Relaxed structures: SbTe3

In SbTe3, every Sb atom was replaced by As or Bi. Each began in the structure of SbTe3, and the atoms and the lattice relaxed within its symmetry.

SbTe3 (P4/mmm), relaxed in PBEsol (VASP):
{"group": "P4/mmm", "cell": {"a": 4.411, "c": 6.33}, "sites": [["Sb", "1a", 0, 0, 0], ["Te", "1b", 0, 0, 0.5], ["Te", "1c", 0.5, 0.5, 0], ["Te", "1d", 0.5, 0.5, 0.5]]}

SbTe3 (P4/mmm), relaxed in LDA (GPAW):
{"group": "P4/mmm", "cell": {"a": 4.376, "c": 6.261}, "sites": [["Sb", "1a", 0, 0, 0], ["Te", "1b", 0, 0, 0.5], ["Te", "1c", 0.5, 0.5, 0], ["Te", "1d", 0.5, 0.5, 0.5]]}

SbTe3 (started in P4/mmm), relaxed in N12 (VASP):
{"group": "Pmmm", "cell": {"a": 4.406, "b": 4.408, "c": 6.344}, "sites": [["Sb", "1a", 0, 0, 0], ["Te", "1c", 0, 0, 0.5], ["Te", "1f", 0.5, 0.5, 0], ["Te", "1h", 0.5, 0.5, 0.5]]}

SbTe3 (started in P4/mmm), relaxed in r2SCAN (VASP):
{"group": "Pmmm", "cell": {"a": 4.455, "b": 4.457, "c": 6.415}, "sites": [["Sb", "1a", 0, 0, 0], ["Te", "1c", 0, 0, 0.5], ["Te", "1f", 0.5, 0.5, 0], ["Te", "1h", 0.5, 0.5, 0.5]]}

AsTe3 (P4/mmm), unstable to distortion according to a learned potential, relaxed in PBEsol (VASP):
{"group": "P4/mmm", "cell": {"a": 4.309, "c": 6.095}, "sites": [["As", "1a", 0, 0, 0], ["Te", "1b", 0, 0, 0.5], ["Te", "1c", 0.5, 0.5, 0], ["Te", "1d", 0.5, 0.5, 0.5]]}

AsTe3 (started in P4/mmm), unstable to distortion according to a learned potential, relaxed in LDA (GPAW):
{"group": "Pmmm", "cell": {"a": 4.269, "b": 4.276, "c": 6.044}, "sites": [["As", "1a", 0, 0, 0], ["Te", "1c", 0, 0, 0.5], ["Te", "1f", 0.5, 0.5, 0], ["Te", "1h", 0.5, 0.5, 0.5]]}

AsTe3 (P4/mmm), unstable to distortion according to a learned potential, relaxed in N12 (VASP):
{"group": "P4/mmm", "cell": {"a": 4.303, "c": 6.096}, "sites": [["As", "1a", 0, 0, 0], ["Te", "1b", 0, 0, 0.5], ["Te", "1c", 0.5, 0.5, 0], ["Te", "1d", 0.5, 0.5, 0.5]]}

AsTe3 (P4/mmm), unstable to distortion according to a learned potential, relaxed in r2SCAN (VASP):
{"group": "P4/mmm", "cell": {"a": 4.353, "c": 6.166}, "sites": [["As", "1a", 0, 0, 0], ["Te", "1b", 0, 0, 0.5], ["Te", "1c", 0.5, 0.5, 0], ["Te", "1d", 0.5, 0.5, 0.5]]}

BiTe3 (P4/mmm), unstable to distortion according to a learned potential, relaxed in PBEsol (VASP):
{"group": "P4/mmm", "cell": {"a": 4.466, "c": 6.415}, "sites": [["Bi", "1a", 0, 0, 0], ["Te", "1b", 0, 0, 0.5], ["Te", "1c", 0.5, 0.5, 0], ["Te", "1d", 0.5, 0.5, 0.5]]}

BiTe3 (started in P4/mmm), unstable to distortion according to a learned potential, relaxed in LDA (GPAW):
{"group": "Pmmm", "cell": {"a": 4.43, "b": 4.431, "c": 6.346}, "sites": [["Bi", "1a", 0, 0, 0], ["Te", "1c", 0, 0, 0.5], ["Te", "1f", 0.5, 0.5, 0], ["Te", "1h", 0.5, 0.5, 0.5]]}

BiTe3 (P4/mmm), unstable to distortion according to a learned potential, relaxed in N12 (VASP):
{"group": "P4/mmm", "cell": {"a": 4.476, "c": 6.443}, "sites": [["Bi", "1a", 0, 0, 0], ["Te", "1b", 0, 0, 0.5], ["Te", "1c", 0.5, 0.5, 0], ["Te", "1d", 0.5, 0.5, 0.5]]}

BiTe3 (started in P4/mmm), unstable to distortion according to a learned potential, relaxed in r2SCAN (VASP):
{"group": "Pmmm", "cell": {"a": 4.509, "b": 4.522, "c": 6.5}, "sites": [["Bi", "1a", 0, 0, 0], ["Te", "1c", 0, 0, 0.5], ["Te", "1f", 0.5, 0.5, 0], ["Te", "1h", 0.5, 0.5, 0.5]]}

AsTe3 (Pmmm), held on the lattice of SbTe3, relaxed in PBEsol (VASP):
{"group": "Pmmm", "cell": {"a": 4.41, "b": 4.411, "c": 6.33}, "sites": [["As", "1a", 0, 0, 0], ["Te", "1c", 0, 0, 0.5], ["Te", "1f", 0.5, 0.5, 0], ["Te", "1h", 0.5, 0.5, 0.5]]}

AsTe3 (Pmmm), held on the lattice of SbTe3, relaxed in LDA (GPAW):
{"group": "Pmmm", "cell": {"a": 4.373, "b": 4.378, "c": 6.261}, "sites": [["As", "1a", 0, 0, 0], ["Te", "1c", 0, 0, 0.5], ["Te", "1f", 0.5, 0.5, 0], ["Te", "1h", 0.5, 0.5, 0.5]]}

AsTe3 (started in Pmmm), held on the lattice of SbTe3, relaxed in N12 (VASP):
{"group": "P4/mmm", "cell": {"a": 4.407, "c": 6.345}, "sites": [["As", "1a", 0, 0, 0], ["Te", "1b", 0, 0, 0.5], ["Te", "1c", 0.5, 0.5, 0], ["Te", "1d", 0.5, 0.5, 0.5]]}

AsTe3 (started in Pmmm), held on the lattice of SbTe3, relaxed in r2SCAN (VASP):
{"group": "P4/mmm", "cell": {"a": 4.456, "c": 6.415}, "sites": [["As", "1a", 0, 0, 0], ["Te", "1b", 0, 0, 0.5], ["Te", "1c", 0.5, 0.5, 0], ["Te", "1d", 0.5, 0.5, 0.5]]}
